Relaxed structures: Ba3ZrTi2O9

In Ba3ZrTi2O9, every Ti atom was replaced by Sn, Hf or Pb. Each began in the structure of Ba3ZrTi2O9, and the atoms and the lattice relaxed within its symmetry.

Ba3ZrSn2O9 (P-3m1), relaxed in PBEsol (VASP):
{"group": "P-3m1", "cell": {"a": 5.871, "c": 7.192}, "sites": [["Ba", "1b", 0, 0, 0.5], ["Ba", "2d", "1/3", "2/3", 0.17], ["O", "3f", 0, 0.5, 0.5], ["O", "6i", 0.1672, 0.3343, 0.8325], ["Sn", "2d", "1/3", "2/3", 0.6669], ["Zr", "1a", 0, 0, 0]]}

Ba3ZrPb2O9 (P-3m1), relaxed in PBEsol (VASP):
{"group": "P-3m1", "cell": {"a": 6.01, "c": 7.365}, "sites": [["Ba", "1b", 0, 0, 0.5], ["Ba", "2d", "1/3", "2/3", 0.1727], ["O", "3f", 0, 0.5, 0.5], ["O", "6i", 0.1629, 0.3258, 0.8378], ["Pb", "2d", "1/3", "2/3", 0.673], ["Zr", "1a", 0, 0, 0]]}

Ba3ZrHf2O9 (P-3m1), held on the lattice of Ba3ZrTi2O9, relaxed in PBEsol (VASP):
{"group": "P-3m1", "cell": {"a": 5.726, "c": 7.021}, "sites": [["Ba", "1b", 0, 0, 0.5], ["Ba", "2d", "1/3", "2/3", 0.1662], ["Hf", "2d", "1/3", "2/3", 0.6653], ["O", "3f", 0, 0.5, 0.5], ["O", "6i", 0.1675, 0.3351, 0.8322], ["Zr", "1a", 0, 0, 0]]}
